Relaxed structures: LaPdGa

In LaPdGa, every Ga atom was replaced by Al, In or Pb. Each began in the structure of LaPdGa, and the atoms and the lattice relaxed within its symmetry.

LaPdGa (P-6m2), relaxed in PBEsol (GPAW):
{"group": "P-6m2", "cell": {"a": 4.458, "c": 3.855}, "sites": [["Ga", "1f", "2/3", "1/3", 0.5], ["La", "1a", 0, 0, 0], ["Pd", "1d", "1/3", "2/3", 0.5]]}

LaPdGa (P-6m2), relaxed in AM05 (VASP):
{"group": "P-6m2", "cell": {"a": 4.456, "c": 3.848}, "sites": [["Ga", "1f", "2/3", "1/3", 0.5], ["La", "1a", 0, 0, 0], ["Pd", "1d", "1/3", "2/3", 0.5]]}

LaPdGa (P-6m2), relaxed in TPSS (VASP):
{"group": "P-6m2", "cell": {"a": 4.497, "c": 3.858}, "sites": [["Ga", "1f", "2/3", "1/3", 0.5], ["La", "1a", 0, 0, 0], ["Pd", "1d", "1/3", "2/3", 0.5]]}

LaPdGa (P-6m2), relaxed in SCAN+rVV10 (VASP):
{"group": "P-6m2", "cell": {"a": 4.438, "c": 3.953}, "sites": [["Ga", "1f", "2/3", "1/3", 0.5], ["La", "1a", 0, 0, 0], ["Pd", "1d", "1/3", "2/3", 0.5]]}

LaPdAl (P-6m2), unstable to distortion according to a learned potential, relaxed in PBEsol (GPAW):
{"group": "P-6m2", "cell": {"a": 4.448, "c": 3.987}, "sites": [["Al", "1f", "2/3", "1/3", 0.5], ["La", "1a", 0, 0, 0], ["Pd", "1d", "1/3", "2/3", 0.5]]}

LaPdAl (P-6m2), unstable to distortion according to a learned potential, relaxed in AM05 (VASP):
{"group": "P-6m2", "cell": {"a": 4.452, "c": 3.966}, "sites": [["Al", "1f", "2/3", "1/3", 0.5], ["La", "1a", 0, 0, 0], ["Pd", "1d", "1/3", "2/3", 0.5]]}

LaPdAl (P-6m2), unstable to distortion according to a learned potential, relaxed in SCAN+rVV10 (VASP):
{"group": "P-6m2", "cell": {"a": 4.403, "c": 4.133}, "sites": [["Al", "1f", "2/3", "1/3", 0.5], ["La", "1a", 0, 0, 0], ["Pd", "1d", "1/3", "2/3", 0.5]]}

LaPdIn (P-6m2), unstable to distortion according to a learned potential, relaxed in PBEsol (GPAW):
{"group": "P-6m2", "cell": {"a": 4.737, "c": 3.699}, "sites": [["In", "1f", "2/3", "1/3", 0.5], ["La", "1a", 0, 0, 0], ["Pd", "1d", "1/3", "2/3", 0.5]]}

LaPdIn (P-6m2), unstable to distortion according to a learned potential, relaxed in AM05 (VASP):
{"group": "P-6m2", "cell": {"a": 4.747, "c": 3.687}, "sites": [["In", "1f", "2/3", "1/3", 0.5], ["La", "1a", 0, 0, 0], ["Pd", "1d", "1/3", "2/3", 0.5]]}

LaPdIn (P-6m2), unstable to distortion according to a learned potential, relaxed in SCAN+rVV10 (VASP):
{"group": "P-6m2", "cell": {"a": 4.699, "c": 3.922}, "sites": [["In", "1f", "2/3", "1/3", 0.5], ["La", "1a", 0, 0, 0], ["Pd", "1d", "1/3", "2/3", 0.5]]}

LaPdPb (P-6m2), unstable to distortion according to a learned potential, relaxed in PBEsol (GPAW):
{"group": "P-6m2", "cell": {"a": 4.787, "c": 3.769}, "sites": [["La", "1a", 0, 0, 0], ["Pb", "1f", "2/3", "1/3", 0.5], ["Pd", "1d", "1/3", "2/3", 0.5]]}

LaPdPb (P-6m2), unstable to distortion according to a learned potential, relaxed in AM05 (VASP):
{"group": "P-6m2", "cell": {"a": 4.792, "c": 3.763}, "sites": [["La", "1a", 0, 0, 0], ["Pb", "1f", "2/3", "1/3", 0.5], ["Pd", "1d", "1/3", "2/3", 0.5]]}

LaPdPb (P-6m2), unstable to distortion according to a learned potential, relaxed in TPSS (VASP):
{"group": "P-6m2", "cell": {"a": 4.847, "c": 3.772}, "sites": [["La", "1a", 0, 0, 0], ["Pb", "1f", "2/3", "1/3", 0.5], ["Pd", "1d", "1/3", "2/3", 0.5]]}

LaPdPb (P-6m2), unstable to distortion according to a learned potential, relaxed in SCAN+rVV10 (VASP):
{"group": "P-6m2", "cell": {"a": 4.776, "c": 3.848}, "sites": [["La", "1a", 0, 0, 0], ["Pb", "1f", "2/3", "1/3", 0.5], ["Pd", "1d", "1/3", "2/3", 0.5]]}

LaPdPb (P-6m2), held on the lattice of LaPdGa, relaxed in r2SCAN (our DFT code):
{"group": "P-6m2", "cell": {"a": 4.468, "c": 3.998}, "sites": [["La", "1a", 0, 0, 0], ["Pb", "1f", "2/3", "1/3", 0.5], ["Pd", "1d", "1/3", "2/3", 0.5]]}

LaPdPb (P-6m2), held on the lattice of LaPdGa, relaxed in PBEsol (GPAW):
{"group": "P-6m2", "cell": {"a": 4.458, "c": 3.855}, "sites": [["La", "1a", 0, 0, 0], ["Pb", "1f", "2/3", "1/3", 0.5], ["Pd", "1d", "1/3", "2/3", 0.5]]}

LaPdPb (P-6m2), held on the lattice of LaPdGa, relaxed in AM05 (VASP):
{"group": "P-6m2", "cell": {"a": 4.456, "c": 3.848}, "sites": [["La", "1a", 0, 0, 0], ["Pb", "1f", "2/3", "1/3", 0.5], ["Pd", "1d", "1/3", "2/3", 0.5]]}

LaPdPb (P-6m2), held on the lattice of LaPdGa, relaxed in SCAN+rVV10 (VASP):
{"group": "P-6m2", "cell": {"a": 4.438, "c": 3.954}, "sites": [["La", "1a", 0, 0, 0], ["Pb", "1f", "2/3", "1/3", 0.5], ["Pd", "1d", "1/3", "2/3", 0.5]]}
